Monoclinic MgCdZn2SeS3 from first principles

MgCdZn2SeS3 was modelled from MgCdZn2Te4 (Cm; itself made from ZnTe by substitution) by replacing Te by Se, then replacing 75% of the Se by S in an ordered pattern.

Method
PBEsol: plane-wave DFT (GPAW), gave the structure
PBE0: hybrid DFT (VASP), at the PBEsol geometry
PET-OMat-S: machine-learned potential, relaxed for itself

Computing times, on virtual CPUs of a shared server
Method | k-points | One run
PBEsol (GPAW) | 7×4×7 | 4.2 min on 8 CPUs
r2SCAN (VASP) | 7×4×7 | not given
PBE0 (VASP) | 4×2×4 | not given
PET-OMat-S | n/a | under 1 s on 1 CPU
One run is the wall time to compute the 8-atom cell from scratch, at fixed geometry with those k-points, plus any analysis of its bands, orbitals and charges, which differs between methods.

The formation energy's elemental references include the S8 molecule.

Properties
Property | Method and value
Band gap (eV) | PBEsol gives 1.64, PBE0 gives 3.55
Formation energy (eV/atom) | PBEsol gives −0.868, PET-OMat-S gives −0.876
Volume per atom (Å³) | PBEsol gives 22.12, PET-OMat-S gives 23.23
Bulk modulus (GPa) | PET-OMat-S gives 57
Harmonic-mean electron mass (m_e) | PBEsol gives 0.159
Harmonic-mean hole mass (m_e) | PBEsol gives 0.39

In PBEsol the gap is direct; the valence edge is mainly S p and Se p; the conduction edge is mainly S s and Zn s.

Stability
At 0 K, PET-OMat-S finds no imaginary vibration in a supercell of 32 atoms. Its PBEsol energy of mixing from MgCdZn2Se4 and MgCdZn2S4 in the Cm structure is +7 meV/atom.

Structure
Monoclinic, Cm (No. 8), with a = 14.537 Å, b = 3.976 Å, c = 6.890 Å, β = 117.3°
Mg 2a (0.2547, 0, 0.588)
Zn 2a (0.4909, 0, 0.149), 2a (0.7530, 0, 0.092)
Cd 2a (0.0034, 0, 0.676)
S 2a (0.8098, 0, 0.468), 2a (0.3094, 0, 0.986), 2a (0.5706, 0, 0.921)
Se 2a (0.0582, 0, 0.369)